Crystal record: TaNb3Bi2P2 (Pmm2)

This crystal was derived from TaNb3As2P2 (Pmm2; itself made from NbP by substitution) by replacing As by Bi.

How was it computed?
Structure relaxed by PBEsol in the program VASP. Also run on that structure: rSCAN (VASP). Relaxed separately: the machine-learned potential PET-OMAD-S.

Computing times, on virtual CPUs of a shared server
Method | k-points | One run
PBEsol (VASP) | 12×12×4 | 3.6 min on 2 CPUs
rSCAN (VASP) | 12×12×4 | 3.3 min on 6 CPUs
PET-OMAD-S | n/a | under 1 s on 1 CPU
One run is the wall time to compute the 8-atom cell from scratch, at fixed geometry with those k-points, plus any analysis of its bands, orbitals and charges, which differs between methods.

The density of states is a broadened average over interpolated bands, and can be 20% or more from the value at the Fermi level itself. The formation energy's elemental references include orthorhombic P.

Where are the atoms?
data_TaNb3Bi2P2
_symmetry_space_group_name_H-M 'Pmm2'
_symmetry_Int_Tables_number 25
_cell_length_a 3.483
_cell_length_b 3.514
_cell_length_c 12.411
_cell_angle_alpha 90
_cell_angle_beta 90
_cell_angle_gamma 90
loop_
_atom_site_label
_atom_site_fract_x
_atom_site_fract_y
_atom_site_fract_z
P1 0 0 0.9313
P2 0.5 0 0.1516
Bi1 0 0.5 0.6801
Bi2 0.5 0.5 0.398
Nb1 0.5 0 0.787
Nb2 0.5 0.5 0.0016
Nb3 0 0.5 0.2165
Ta1 0 0 0.5033

What does the calculation predict?
Method | Formation energy (eV/atom) | Volume per atom (Å³) | Bulk modulus (GPa) | Density of states within 0.4 eV of E_F (states/eV per atom)
PBEsol | −0.250 | 18.99 | n/a | 0.45
PET-OMAD-S | −0.277 | 19.02 | 148 | n/a
rSCAN | n/a | n/a | n/a | 0.41

It has no band gap in PBEsol, and the states at the Fermi level are mainly Nb d.

What is known of its stability?
At 0 K, PET-OMAD-S finds no imaginary vibration in a supercell of 32 atoms.